Relaxed structures: InSbTe3

In a sheet of InSbTe3, a fraction x of the In atoms was replaced by Ga. Every composition used one cell of 15 atoms with 3 of these sites, and the atoms and the in-plane lattice relaxed.

A sheet of In2GaSb3Te9, relaxed in PBEsol (GPAW):
15
Lattice="0 7.2515 0 -6.28 -3.6257 0 0 0 20.0622" pbc="T T F"
Te -4.187 -2.417 6.513
Te -2.093 1.209 6.486
Te 0 4.834 6.486
Sb -2.078 -1.2 8.207
Sb -4.187 2.399 8.207
Sb -0.015 2.426 8.207
Te -6.244 -3.605 10.173
Te -4.187 -0.041 10.173
Te -2.129 3.646 10.173
Ga -4.187 -2.417 12.086
In -2.093 1.209 12.077
In 0 4.834 12.077
Te -6.17 -1.272 13.511
Te -2.203 -1.272 13.511
Te -4.187 2.544 13.511

A sheet of InGa2Sb3Te9, unstable to distortion according to a learned potential, relaxed in PBEsol (GPAW):
15
Lattice="0 7.1709 0 -6.2102 -3.5854 0 0 0 19.9918" pbc="T T F"
Te -2.07 1.195 6.436
Te -4.14 -2.39 6.455
Te 0 4.781 6.455
Sb -2.07 -1.18 8.187
Sb -4.127 2.383 8.187
Sb -0.013 2.383 8.187
Te -4.171 -0.018 10.17
Te -6.179 3.567 10.17
Te -2.07 3.621 10.17
Ga -4.14 -2.39 12.034
Ga 0 4.781 12.034
In -2.07 1.195 12.067
Te -6.09 -1.126 13.435
Te -4.261 2.46 13.435
Te -2.07 5.837 13.435

A sheet of GaSbTe3, relaxed in PBEsol (GPAW):
15
Lattice="0 7.0764 0 -6.1284 -3.5382 0 0 0 19.9213" pbc="T T F"
Te -4.086 -2.359 6.395
Te -2.043 1.179 6.395
Te 0 4.718 6.395
Sb -2.043 -1.179 8.167
Sb -4.086 2.359 8.167
Sb 0 2.359 8.167
Te -4.086 0 10.16
Te 0 0 10.16
Te -2.043 3.538 10.16
Ga -4.086 -2.359 12.015
Ga -2.043 1.179 12.015
Ga 0 4.718 12.015
Te -2.043 -1.179 13.37
Te -4.086 2.359 13.37
Te 0 2.359 13.37
